Relaxed structures: HfZr7N8

The amount of C in HfZr7N8 was varied, by putting it in place of one N atom (site 2 of 4) in cells of 48 and 16 atoms. In each cell the atoms and the lattice relaxed.

HfZr7N8 (P-6m2), relaxed in HISS:
{"group": "P-6m2", "cell": {"a": 3.165, "c": 21.72}, "sites": [["Hf", "1f", "2/3", "1/3", 0.5], ["N", "2g", 0, 0, 0.0626], ["N", "2g", 0, 0, 0.1878], ["N", "2g", 0, 0, 0.313], ["N", "2g", 0, 0, 0.4386], ["Zr", "1e", "2/3", "1/3", 0], ["Zr", "2h", "1/3", "2/3", 0.1251], ["Zr", "2h", "1/3", "2/3", 0.3754], ["Zr", "2i", "2/3", "1/3", 0.2503]]}

C substituting for N (site 2 of 4) in HfZr7N8 (P-6m2), 4.17% C, relaxed in r2SCAN:
{"group": "P31m", "cell": {"a": 5.516, "c": 21.935}, "sites": [["C", "1a", 0, 0, 0.3131], ["Hf", "3c", 0, 0.3332, 0.5003], ["N", "1a", 0, 0, 0.062], ["N", "1a", 0, 0, 0.1867], ["N", "1a", 0, 0, 0.44], ["N", "1a", 0, 0, 0.5618], ["N", "1a", 0, 0, 0.687], ["N", "1a", 0, 0, 0.8121], ["N", "1a", 0, 0, 0.9372], ["N", "2b", "1/3", "2/3", 0.0623], ["N", "2b", "1/3", "2/3", 0.1872], ["N", "2b", "1/3", "2/3", 0.3132], ["N", "2b", "1/3", "2/3", 0.4396], ["N", "2b", "1/3", "2/3", 0.5615], ["N", "2b", "1/3", "2/3", 0.687], ["N", "2b", "1/3", "2/3", 0.8121], ["N", "2b", "1/3", "2/3", 0.9372], ["Zr", "3c", 0, 0.3333, 0.7499], ["Zr", "3c", 0, 0.3334, 0.0001], ["Zr", "3c", 0, 0.3341, 0.251], ["Zr", "3c", 0, 0.6659, 0.375], ["Zr", "3c", 0, 0.6667, 0.8745], ["Zr", "3c", 0, 0.6667, 0.6243], ["Zr", "3c", 0, 0.6669, 0.1249]]}

C substituting for N (site 2 of 4) in HfZr7N8 (P-6m2), 4.17% C, relaxed in PBEsol:
{"group": "P31m", "cell": {"a": 5.478, "c": 21.748}, "sites": [["C", "1a", 0, 0, 0.313], ["Hf", "3c", 0, 0.3331, 0.5003], ["N", "1a", 0, 0, 0.062], ["N", "1a", 0, 0, 0.1868], ["N", "1a", 0, 0, 0.4397], ["N", "1a", 0, 0, 0.562], ["N", "1a", 0, 0, 0.6871], ["N", "1a", 0, 0, 0.8122], ["N", "1a", 0, 0, 0.9372], ["N", "2b", "1/3", "2/3", 0.0622], ["N", "2b", "1/3", "2/3", 0.1871], ["N", "2b", "1/3", "2/3", 0.3131], ["N", "2b", "1/3", "2/3", 0.4394], ["N", "2b", "1/3", "2/3", 0.5617], ["N", "2b", "1/3", "2/3", 0.6871], ["N", "2b", "1/3", "2/3", 0.8122], ["N", "2b", "1/3", "2/3", 0.9372], ["Zr", "3c", 0, 0.3333, 0.7499], ["Zr", "3c", 0, 0.3334, 0], ["Zr", "3c", 0, 0.3344, 0.2507], ["Zr", "3c", 0, 0.6657, 0.3751], ["Zr", "3c", 0, 0.6666, 0.6245], ["Zr", "3c", 0, 0.6667, 0.8746], ["Zr", "3c", 0, 0.6669, 0.1249]]}

C substituting for N (site 2 of 4) in HfZr7N8 (P-6m2), 4.17% C, relaxed in r2SCAN+SOC:
{"group": "P31m", "cell": {"a": 5.516, "c": 21.932}, "sites": [["C", "1a", 0, 0, 0.3131], ["Hf", "3c", 0, 0.3332, 0.5003], ["N", "1a", 0, 0, 0.062], ["N", "1a", 0, 0, 0.1867], ["N", "1a", 0, 0, 0.4401], ["N", "1a", 0, 0, 0.5617], ["N", "1a", 0, 0, 0.687], ["N", "1a", 0, 0, 0.8121], ["N", "1a", 0, 0, 0.9371], ["N", "2b", "1/3", "2/3", 0.0623], ["N", "2b", "1/3", "2/3", 0.1872], ["N", "2b", "1/3", "2/3", 0.3132], ["N", "2b", "1/3", "2/3", 0.4396], ["N", "2b", "1/3", "2/3", 0.5615], ["N", "2b", "1/3", "2/3", 0.687], ["N", "2b", "1/3", "2/3", 0.8121], ["N", "2b", "1/3", "2/3", 0.9372], ["Zr", "3c", 0, 0.3333, 0.7498], ["Zr", "3c", 0, 0.3334, 0.0001], ["Zr", "3c", 0, 0.3341, 0.251], ["Zr", "3c", 0, 0.6659, 0.375], ["Zr", "3c", 0, 0.6667, 0.8745], ["Zr", "3c", 0, 0.6667, 0.6243], ["Zr", "3c", 0, 0.6669, 0.1249]]}

C substituting for N (site 2 of 4) in HfZr7N8 (P-6m2), 4.17% C, relaxed in HSE06:
{"group": "P31m", "cell": {"a": 5.497, "c": 21.789}, "sites": [["C", "1a", 0, 0, 0.3129], ["Hf", "3c", 0, 0.6669, 0.5004], ["N", "1a", 0, 0, 0.0619], ["N", "1a", 0, 0, 0.1865], ["N", "1a", 0, 0, 0.4397], ["N", "1a", 0, 0, 0.5622], ["N", "1a", 0, 0, 0.6873], ["N", "1a", 0, 0, 0.8122], ["N", "1a", 0, 0, 0.9372], ["N", "2b", "1/3", "2/3", 0.0622], ["N", "2b", "1/3", "2/3", 0.187], ["N", "2b", "1/3", "2/3", 0.3129], ["N", "2b", "1/3", "2/3", 0.4392], ["N", "2b", "1/3", "2/3", 0.5619], ["N", "2b", "1/3", "2/3", 0.6873], ["N", "2b", "1/3", "2/3", 0.8122], ["N", "2b", "1/3", "2/3", 0.9372], ["Zr", "3c", 0, 0.3331, 0.1248], ["Zr", "3c", 0, 0.3333, 0.8746], ["Zr", "3c", 0, 0.3333, 0.6246], ["Zr", "3c", 0, 0.334, 0.3747], ["Zr", "3c", 0, 0.666, 0.2508], ["Zr", "3c", 0, 0.6666, 0.0001], ["Zr", "3c", 0, 0.6667, 0.75]]}

C substituting for N (site 2 of 4) in HfZr7N8 (P-6m2), 12.5% C, relaxed in r2SCAN:
16
Lattice="3.1923 0 0 -1.5962 2.7646 0 0 0 21.9943" pbc="T T T"
Zr 1.596 0.922 0.003
N 0 0 1.394
Zr 0 1.843 2.767
N 0 0 4.132
Zr 1.596 0.922 5.493
N 0 0 6.87
Zr 0 1.843 8.256
N 0 0 9.616
Hf 1.596 0.922 10.974
N 0 0 12.275
Zr 0 1.843 13.758
C 0 0 15.108
Zr 1.596 0.922 16.468
N 0 0 17.929
Zr 0 1.843 19.262
N 0 0 20.65

C substituting for N (site 2 of 4) in HfZr7N8 (P-6m2), 12.5% C, relaxed in PBEsol:
16
Lattice="3.1705 0 0 -1.5852 2.7457 0 0 0 21.7985" pbc="T T T"
Zr 1.585 0.915 0.007
N 0 0 1.38
Zr 0 1.83 2.738
N 0 0 4.094
Zr 1.585 0.915 5.447
N 0 0 6.809
Zr 0 1.83 8.177
N 0 0 9.528
Hf 1.585 0.915 10.881
N 0 0 12.175
Zr 0 1.83 13.629
C 0 0 14.975
Zr 1.585 0.915 16.33
N 0 0 17.766
Zr 0 1.83 19.087
N 0 0 20.465

C substituting for N (site 2 of 4) in HfZr7N8 (P-6m2), 12.5% C, relaxed in r2SCAN+SOC:
16
Lattice="3.1919 0 0 -1.596 2.7643 0 0 0 21.9941" pbc="T T T"
Zr 1.596 0.921 0.003
N 0 0 1.394
Zr 0 1.843 2.768
N 0 0 4.132
Zr 1.596 0.921 5.493
N 0 0 6.871
Zr 0 1.843 8.257
N 0 0 9.617
Hf 1.596 0.921 10.973
N 0 0 12.274
Zr 0 1.843 13.758
C 0 0 15.108
Zr 1.596 0.921 16.467
N 0 0 17.929
Zr 0 1.843 19.262
N 0 0 20.65

C substituting for N (site 2 of 4) in HfZr7N8 (P-6m2), 12.5% C, relaxed in HISS:
16
Lattice="3.1762 0 0 -1.5881 2.7506 0 0 0 21.8134" pbc="T T T"
Zr 1.588 0.917 0.001
N 0 0 1.384
Zr 0 1.834 2.75
N 0 0 4.096
Zr 1.588 0.917 5.438
N 0 0 6.806
Zr 0 1.834 8.184
N 0 0 9.527
Hf 1.588 0.917 10.873
N 0 0 12.174
Zr 0 1.834 13.656
C 0 0 14.988
Zr 1.588 0.917 16.329
N 0 0 17.792
Zr 0 1.834 19.117
N 0 0 20.484

C substituting for N (site 2 of 4) in HfZr7N8 (P-6m2), 12.5% C, relaxed in HSE06:
16
Lattice="3.1817 0 0 -1.5908 2.7554 0 0 0 21.8451" pbc="T T T"
Zr 1.591 0.918 0.001
N 0 0 1.385
Zr 0 1.837 2.752
N 0 0 4.101
Zr 1.591 0.918 5.446
N 0 0 6.816
Zr 0 1.837 8.195
N 0 0 9.54
Hf 1.591 0.918 10.891
N 0 0 12.195
Zr 0 1.837 13.674
C 0 0 15.011
Zr 1.591 0.918 16.357
N 0 0 17.817
Zr 0 1.837 19.143
N 0 0 20.514
